Relaxed structures: In5GaP6

In In5GaP6, every P atom was replaced by As or Sb. Each began in the structure of In5GaP6, and the atoms and the lattice relaxed within its symmetry.

In5GaAs6 (P3m1), held on the lattice of In5GaP6, relaxed in r2SCAN (VASP):
{"group": "P3m1", "cell": {"a": 4.113, "c": 20.327}, "sites": [["As", "1a", 0, 0, 0.2954], ["As", "1a", 0, 0, 0.6172], ["As", "1a", 0, 0, 0.9564], ["As", "1c", "2/3", "1/3", 0.1259], ["As", "1c", "2/3", "1/3", 0.466], ["As", "1c", "2/3", "1/3", 0.7868], ["Ga", "1a", 0, 0, 0.4996], ["In", "1a", 0, 0, 0.17], ["In", "1a", 0, 0, 0.831], ["In", "1c", "2/3", "1/3", 0.0005], ["In", "1c", "2/3", "1/3", 0.3398], ["In", "1c", "2/3", "1/3", 0.6615]]}

In5GaAs6 (P3m1), held on the lattice of In5GaP6, relaxed in PBEsol (VASP):
{"group": "P3m1", "cell": {"a": 4.096, "c": 20.234}, "sites": [["As", "1a", 0, 0, 0.2955], ["As", "1a", 0, 0, 0.617], ["As", "1a", 0, 0, 0.9564], ["As", "1c", "2/3", "1/3", 0.126], ["As", "1c", "2/3", "1/3", 0.4662], ["As", "1c", "2/3", "1/3", 0.7867], ["Ga", "1a", 0, 0, 0.4991], ["In", "1a", 0, 0, 0.1702], ["In", "1a", 0, 0, 0.8309], ["In", "1c", "2/3", "1/3", 0.0006], ["In", "1c", "2/3", "1/3", 0.34], ["In", "1c", "2/3", "1/3", 0.6614]]}
